Relaxed structures: YScN2

In YScN2, one N atom in 24 (next to 6 Y) was replaced by C, P or S. All runs used one cell of 48 atoms, in which the atoms and the lattice relaxed.

YScN2 (P-3m1), relaxed in r2SCAN:
{"group": "P-3m1", "cell": {"a": 3.326, "c": 16.287}, "sites": [["N", "2c", 0, 0, 0.265], ["N", "2d", "1/3", "2/3", 0.4217], ["N", "2d", "1/3", "2/3", 0.9116], ["Sc", "1b", 0, 0, 0.5], ["Sc", "2d", "1/3", "2/3", 0.6564], ["Y", "1a", 0, 0, 0], ["Y", "2d", "1/3", "2/3", 0.1769]]}

YScN2 (P-3m1), relaxed in r2SCAN+D3(BJ)-ATM:
{"group": "P-3m1", "cell": {"a": 3.318, "c": 16.247}, "sites": [["N", "2c", 0, 0, 0.2651], ["N", "2d", "1/3", "2/3", 0.4218], ["N", "2d", "1/3", "2/3", 0.9115], ["Sc", "1b", 0, 0, 0.5], ["Sc", "2d", "1/3", "2/3", 0.6563], ["Y", "1a", 0, 0, 0], ["Y", "2d", "1/3", "2/3", 0.177]]}

YScN2 (P-3m1), relaxed in HSE06:
{"group": "P-3m1", "cell": {"a": 3.317, "c": 16.247}, "sites": [["N", "2c", 0, 0, 0.2647], ["N", "2d", "1/3", "2/3", 0.0883], ["N", "2d", "1/3", "2/3", 0.5784], ["Sc", "1b", 0, 0, 0.5], ["Sc", "2d", "1/3", "2/3", 0.3434], ["Y", "1a", 0, 0, 0], ["Y", "2d", "1/3", "2/3", 0.8233]]}

YScN2 (P-3m1), relaxed in r2SCANh:
{"group": "P-3m1", "cell": {"a": 3.321, "c": 16.269}, "sites": [["N", "2c", 0, 0, 0.2649], ["N", "2d", "1/3", "2/3", 0.4217], ["N", "2d", "1/3", "2/3", 0.9116], ["Sc", "1b", 0, 0, 0.5], ["Sc", "2d", "1/3", "2/3", 0.6565], ["Y", "1a", 0, 0, 0], ["Y", "2d", "1/3", "2/3", 0.1769]]}

C substituting for N (next to 6 Y) in YScN2 (P-3m1), 1 in 24, spin-polarized, relaxed in r2SCAN:
{"group": "P3m1", "cell": {"a": 6.658, "c": 16.337}, "sites": [["C", "1a", 0, 0, 0.9116], ["N", "1a", 0, 0, 0.4217], ["N", "1b", "1/3", "2/3", 0.2656], ["N", "1b", "1/3", "2/3", 0.7337], ["N", "1c", "2/3", "1/3", 0.0898], ["N", "1c", "2/3", "1/3", 0.5776], ["N", "3d", 0.1665, 0.3331, 0.5775], ["N", "3d", 0.1673, 0.3345, 0.0899], ["N", "3d", 0.3332, 0.1666, 0.2656], ["N", "3d", 0.3348, 0.1674, 0.7335], ["N", "3d", 0.5, 0, 0.9116], ["N", "3d", 0.5, 0, 0.4217], ["Sc", "1a", 0, 0, 0.656], ["Sc", "1b", "1/3", "2/3", 0.5], ["Sc", "1c", "2/3", "1/3", 0.3438], ["Sc", "3d", 0.1666, 0.3331, 0.3439], ["Sc", "3d", 0.333, 0.1665, 0.4997], ["Sc", "3d", 0.501, 0.002, 0.6557], ["Y", "1a", 0, 0, 0.1772], ["Y", "1b", "1/3", "2/3", 0.9995], ["Y", "1c", "2/3", "1/3", 0.8239], ["Y", "3d", 0.001, 0.5005, 0.1778], ["Y", "3d", 0.1679, 0.3358, 0.8214], ["Y", "3d", 0.3357, 0.1678, 0.0017]]}

C substituting for N (next to 6 Y) in YScN2 (P-3m1), 1 in 24, spin-polarized, relaxed in PBEsol:
{"group": "P3m1", "cell": {"a": 6.607, "c": 16.21}, "sites": [["C", "1a", 0, 0, 0.9116], ["N", "1a", 0, 0, 0.4218], ["N", "1b", "1/3", "2/3", 0.2659], ["N", "1b", "1/3", "2/3", 0.7335], ["N", "1c", "2/3", "1/3", 0.0898], ["N", "1c", "2/3", "1/3", 0.5776], ["N", "3d", 0.1666, 0.3331, 0.5775], ["N", "3d", 0.1672, 0.3345, 0.0899], ["N", "3d", 0.3333, 0.1666, 0.2659], ["N", "3d", 0.3347, 0.1674, 0.7333], ["N", "3d", 0.5, 0, 0.4218], ["N", "3d", 0.5, 0.0001, 0.9115], ["Sc", "1a", 0, 0, 0.6559], ["Sc", "1b", "1/3", "2/3", 0.5], ["Sc", "1c", "2/3", "1/3", 0.3439], ["Sc", "3d", 0.1665, 0.3331, 0.344], ["Sc", "3d", 0.333, 0.1665, 0.4997], ["Sc", "3d", 0.5009, 0.0019, 0.6555], ["Y", "1a", 0, 0, 0.1772], ["Y", "1b", "1/3", "2/3", 0.9995], ["Y", "1c", "2/3", "1/3", 0.8237], ["Y", "3d", 0.001, 0.5005, 0.1779], ["Y", "3d", 0.1679, 0.3359, 0.8213], ["Y", "3d", 0.3358, 0.1679, 0.0016]]}

C substituting for N (next to 6 Y) in YScN2 (P-3m1), 1 in 24, spin-polarized, relaxed in r2SCAN+D3(BJ)-ATM:
{"group": "P3m1", "cell": {"a": 6.641, "c": 16.298}, "sites": [["C", "1a", 0, 0, 0.9115], ["N", "1a", 0, 0, 0.4217], ["N", "1b", "1/3", "2/3", 0.2658], ["N", "1b", "1/3", "2/3", 0.7335], ["N", "1c", "2/3", "1/3", 0.0899], ["N", "1c", "2/3", "1/3", 0.5776], ["N", "3d", 0.1666, 0.3331, 0.5775], ["N", "3d", 0.1673, 0.3345, 0.0899], ["N", "3d", 0.3332, 0.1666, 0.2658], ["N", "3d", 0.3348, 0.1674, 0.7334], ["N", "3d", 0.5, 0, 0.9115], ["N", "3d", 0.5, 0, 0.4217], ["Sc", "1a", 0, 0, 0.6559], ["Sc", "1b", "1/3", "2/3", 0.5], ["Sc", "1c", "2/3", "1/3", 0.3439], ["Sc", "3d", 0.1666, 0.3331, 0.344], ["Sc", "3d", 0.333, 0.1665, 0.4997], ["Sc", "3d", 0.501, 0.002, 0.6555], ["Y", "1a", 0, 0, 0.1773], ["Y", "1b", "1/3", "2/3", 0.9995], ["Y", "1c", "2/3", "1/3", 0.8238], ["Y", "3d", 0.001, 0.5005, 0.1779], ["Y", "3d", 0.1679, 0.3359, 0.8213], ["Y", "3d", 0.3357, 0.1679, 0.0017]]}

P substituting for N (next to 6 Y) in YScN2 (P-3m1), 1 in 24, relaxed in r2SCAN:
{"group": "P3m1", "cell": {"a": 6.699, "c": 16.431}, "sites": [["N", "1a", 0, 0, 0.4218], ["N", "1b", "1/3", "2/3", 0.2671], ["N", "1b", "1/3", "2/3", 0.7297], ["N", "1c", "2/3", "1/3", 0.0949], ["N", "1c", "2/3", "1/3", 0.5771], ["N", "3d", 0.1664, 0.3327, 0.5761], ["N", "3d", 0.1676, 0.3353, 0.0915], ["N", "3d", 0.3325, 0.1662, 0.2665], ["N", "3d", 0.3352, 0.1676, 0.7317], ["N", "3d", 0.5002, 0.0005, 0.9115], ["N", "3d", 0.5003, 0.0006, 0.4215], ["P", "1a", 0, 0, 0.9118], ["Sc", "1a", 0, 0, 0.6545], ["Sc", "1b", "1/3", "2/3", 0.4997], ["Sc", "1c", "2/3", "1/3", 0.3446], ["Sc", "3d", 0.1665, 0.333, 0.3445], ["Sc", "3d", 0.3318, 0.1659, 0.4988], ["Sc", "3d", 0.5028, 0.0055, 0.6533], ["Y", "1a", 0, 0, 0.1785], ["Y", "1b", "1/3", "2/3", 0.9976], ["Y", "1c", "2/3", "1/3", 0.8265], ["Y", "3d", 0.0026, 0.5013, 0.1803], ["Y", "3d", 0.1734, 0.3467, 0.8157], ["Y", "3d", 0.3466, 0.1733, 0.0074]]}

P substituting for N (next to 6 Y) in YScN2 (P-3m1), 1 in 24, relaxed in PBEsol:
{"group": "P3m1", "cell": {"a": 6.643, "c": 16.299}, "sites": [["N", "1a", 0, 0, 0.4219], ["N", "1b", "1/3", "2/3", 0.2675], ["N", "1b", "1/3", "2/3", 0.729], ["N", "1c", "2/3", "1/3", 0.095], ["N", "1c", "2/3", "1/3", 0.5769], ["N", "3d", 0.1664, 0.3327, 0.5762], ["N", "3d", 0.1676, 0.3351, 0.0915], ["N", "3d", 0.3326, 0.1663, 0.2669], ["N", "3d", 0.3352, 0.1676, 0.7316], ["N", "3d", 0.5001, 0.0003, 0.9115], ["N", "3d", 0.5002, 0.0005, 0.4217], ["P", "1a", 0, 0, 0.9116], ["Sc", "1a", 0, 0, 0.6542], ["Sc", "1b", "1/3", "2/3", 0.4995], ["Sc", "1c", "2/3", "1/3", 0.3447], ["Sc", "3d", 0.1665, 0.3329, 0.3446], ["Sc", "3d", 0.3319, 0.166, 0.4988], ["Sc", "3d", 0.5026, 0.0051, 0.6529], ["Y", "1a", 0, 0, 0.1787], ["Y", "1b", "1/3", "2/3", 0.9979], ["Y", "1c", "2/3", "1/3", 0.8259], ["Y", "3d", 0.0026, 0.5013, 0.1806], ["Y", "3d", 0.1735, 0.347, 0.8153], ["Y", "3d", 0.3469, 0.1734, 0.0076]]}

P substituting for N (next to 6 Y) in YScN2 (P-3m1), 1 in 24, relaxed in r2SCAN+D3(BJ)-ATM:
{"group": "P3m1", "cell": {"a": 6.682, "c": 16.39}, "sites": [["N", "1a", 0, 0, 0.4219], ["N", "1b", "1/3", "2/3", 0.2673], ["N", "1b", "1/3", "2/3", 0.7294], ["N", "1c", "2/3", "1/3", 0.0951], ["N", "1c", "2/3", "1/3", 0.5769], ["N", "3d", 0.1663, 0.3327, 0.5761], ["N", "3d", 0.1676, 0.3353, 0.0915], ["N", "3d", 0.3325, 0.1662, 0.2666], ["N", "3d", 0.3352, 0.1676, 0.7316], ["N", "3d", 0.5002, 0.0005, 0.9115], ["N", "3d", 0.5003, 0.0006, 0.4216], ["P", "1a", 0, 0, 0.9117], ["Sc", "1a", 0, 0, 0.6544], ["Sc", "1b", "1/3", "2/3", 0.4997], ["Sc", "1c", "2/3", "1/3", 0.3447], ["Sc", "3d", 0.1665, 0.333, 0.3446], ["Sc", "3d", 0.3318, 0.1659, 0.4988], ["Sc", "3d", 0.5027, 0.0053, 0.6532], ["Y", "1a", 0, 0, 0.1786], ["Y", "1b", "1/3", "2/3", 0.9977], ["Y", "1c", "2/3", "1/3", 0.8263], ["Y", "3d", 0.0026, 0.5013, 0.1804], ["Y", "3d", 0.1734, 0.3468, 0.8156], ["Y", "3d", 0.3467, 0.1733, 0.0073]]}

P substituting for N (next to 6 Y) in YScN2 (P-3m1), 1 in 24, relaxed in HSE06:
{"group": "P3m1", "cell": {"a": 6.681, "c": 16.393}, "sites": [["N", "1a", 0, 0, 0.4213], ["N", "1b", "1/3", "2/3", 0.2665], ["N", "1b", "1/3", "2/3", 0.7297], ["N", "1c", "2/3", "1/3", 0.0943], ["N", "1c", "2/3", "1/3", 0.5768], ["N", "3d", 0.0001, 0.5, 0.9118], ["N", "3d", 0.1661, 0.3321, 0.5763], ["N", "3d", 0.1673, 0.3347, 0.0916], ["N", "3d", 0.333, 0.1665, 0.2663], ["N", "3d", 0.3358, 0.1679, 0.7321], ["N", "3d", 0.5, 0, 0.4215], ["P", "1a", 0, 0, 0.9116], ["Sc", "1a", 0, 0, 0.6545], ["Sc", "1b", "1/3", "2/3", 0.4995], ["Sc", "1c", "2/3", "1/3", 0.3442], ["Sc", "3d", 0.1664, 0.3327, 0.3443], ["Sc", "3d", 0.3322, 0.1661, 0.4989], ["Sc", "3d", 0.5026, 0.0052, 0.6536], ["Y", "1a", 0, 0, 0.1782], ["Y", "1b", "1/3", "2/3", 0.9974], ["Y", "1c", "2/3", "1/3", 0.8266], ["Y", "3d", 0.0027, 0.5014, 0.1801], ["Y", "3d", 0.1733, 0.3467, 0.8159], ["Y", "3d", 0.3465, 0.1733, 0.0074]]}

P substituting for N (next to 6 Y) in YScN2 (P-3m1), 1 in 24, relaxed in r2SCANh:
{"group": "P3m1", "cell": {"a": 6.69, "c": 16.415}, "sites": [["N", "1a", 0, 0, 0.4214], ["N", "1b", "1/3", "2/3", 0.2667], ["N", "1b", "1/3", "2/3", 0.7294], ["N", "1c", "2/3", "1/3", 0.0945], ["N", "1c", "2/3", "1/3", 0.5767], ["N", "3d", 0.0001, 0.5, 0.9117], ["N", "3d", 0.1661, 0.3321, 0.5763], ["N", "3d", 0.1674, 0.3347, 0.0916], ["N", "3d", 0.333, 0.1665, 0.2665], ["N", "3d", 0.3358, 0.1679, 0.7319], ["N", "3d", 0.5, 0.0001, 0.4216], ["P", "1a", 0, 0, 0.9115], ["Sc", "1a", 0, 0, 0.6544], ["Sc", "1b", "1/3", "2/3", 0.4995], ["Sc", "1c", "2/3", "1/3", 0.3444], ["Sc", "3d", 0.1664, 0.3327, 0.3445], ["Sc", "3d", 0.3321, 0.1661, 0.4989], ["Sc", "3d", 0.5026, 0.0052, 0.6534], ["Y", "1a", 0, 0, 0.1784], ["Y", "1b", "1/3", "2/3", 0.9974], ["Y", "1c", "2/3", "1/3", 0.8264], ["Y", "3d", 0.0027, 0.5014, 0.1803], ["Y", "3d", 0.1734, 0.3467, 0.8158], ["Y", "3d", 0.3466, 0.1733, 0.0074]]}

S substituting for N (next to 6 Y) in YScN2 (P-3m1), 1 in 24, relaxed in r2SCAN:
{"group": "P3m1", "cell": {"a": 6.689, "c": 16.4}, "sites": [["N", "1a", 0, 0, 0.4218], ["N", "1b", "1/3", "2/3", 0.2663], ["N", "1b", "1/3", "2/3", 0.731], ["N", "1c", "2/3", "1/3", 0.0929], ["N", "1c", "2/3", "1/3", 0.5779], ["N", "3d", 0.1665, 0.3329, 0.5772], ["N", "3d", 0.1665, 0.333, 0.0899], ["N", "3d", 0.3332, 0.1666, 0.266], ["N", "3d", 0.3335, 0.1667, 0.7335], ["N", "3d", 0.5, 0.0001, 0.9116], ["N", "3d", 0.5001, 0.0002, 0.4218], ["S", "1a", 0, 0, 0.9115], ["Sc", "1a", 0, 0, 0.654], ["Sc", "1b", "1/3", "2/3", 0.4992], ["Sc", "1c", "2/3", "1/3", 0.3446], ["Sc", "3d", 0.1664, 0.3328, 0.3446], ["Sc", "3d", 0.332, 0.166, 0.4986], ["Sc", "3d", 0.5024, 0.0049, 0.6526], ["Y", "1a", 0, 0, 0.1789], ["Y", "1b", "1/3", "2/3", 0.9978], ["Y", "1c", "2/3", "1/3", 0.8258], ["Y", "3d", 0.0026, 0.5013, 0.1808], ["Y", "3d", 0.1737, 0.3475, 0.8147], ["Y", "3d", 0.3473, 0.1737, 0.0082]]}

S substituting for N (next to 6 Y) in YScN2 (P-3m1), 1 in 24, relaxed in PBEsol:
{"group": "P3m1", "cell": {"a": 6.638, "c": 16.271}, "sites": [["N", "1a", 0, 0, 0.4219], ["N", "1b", "1/3", "2/3", 0.2666], ["N", "1b", "1/3", "2/3", 0.7305], ["N", "1c", "2/3", "1/3", 0.0932], ["N", "1c", "2/3", "1/3", 0.5778], ["N", "3d", 0.1665, 0.3329, 0.5771], ["N", "3d", 0.1666, 0.3332, 0.0899], ["N", "3d", 0.3331, 0.1666, 0.2663], ["N", "3d", 0.3336, 0.1668, 0.7334], ["N", "3d", 0.5, 0, 0.9115], ["N", "3d", 0.5001, 0.0003, 0.4219], ["S", "1a", 0, 0, 0.9115], ["Sc", "1a", 0, 0, 0.6539], ["Sc", "1b", "1/3", "2/3", 0.4991], ["Sc", "1c", "2/3", "1/3", 0.3447], ["Sc", "3d", 0.1664, 0.3329, 0.3447], ["Sc", "3d", 0.3321, 0.166, 0.4986], ["Sc", "3d", 0.5022, 0.0045, 0.6525], ["Y", "1a", 0, 0, 0.1791], ["Y", "1b", "1/3", "2/3", 0.9981], ["Y", "1c", "2/3", "1/3", 0.8253], ["Y", "3d", 0.0025, 0.5012, 0.1809], ["Y", "3d", 0.1736, 0.3473, 0.8148], ["Y", "3d", 0.3472, 0.1736, 0.008]]}

S substituting for N (next to 6 Y) in YScN2 (P-3m1), 1 in 24, relaxed in r2SCAN+D3(BJ)-ATM:
{"group": "P3m1", "cell": {"a": 6.672, "c": 16.359}, "sites": [["N", "1a", 0, 0, 0.4219], ["N", "1b", "1/3", "2/3", 0.2664], ["N", "1b", "1/3", "2/3", 0.7308], ["N", "1c", "2/3", "1/3", 0.093], ["N", "1c", "2/3", "1/3", 0.5778], ["N", "3d", 0.1665, 0.3329, 0.5771], ["N", "3d", 0.1666, 0.3331, 0.0899], ["N", "3d", 0.3332, 0.1666, 0.2662], ["N", "3d", 0.3335, 0.1668, 0.7334], ["N", "3d", 0.5, 0.0001, 0.9115], ["N", "3d", 0.5001, 0.0002, 0.4219], ["S", "1a", 0, 0, 0.9115], ["Sc", "1a", 0, 0, 0.654], ["Sc", "1b", "1/3", "2/3", 0.4992], ["Sc", "1c", "2/3", "1/3", 0.3446], ["Sc", "3d", 0.1664, 0.3328, 0.3447], ["Sc", "3d", 0.332, 0.166, 0.4986], ["Sc", "3d", 0.5024, 0.0047, 0.6525], ["Y", "1a", 0, 0, 0.179], ["Y", "1b", "1/3", "2/3", 0.9979], ["Y", "1c", "2/3", "1/3", 0.8256], ["Y", "3d", 0.0026, 0.5013, 0.1809], ["Y", "3d", 0.1738, 0.3475, 0.8147], ["Y", "3d", 0.3474, 0.1737, 0.0082]]}
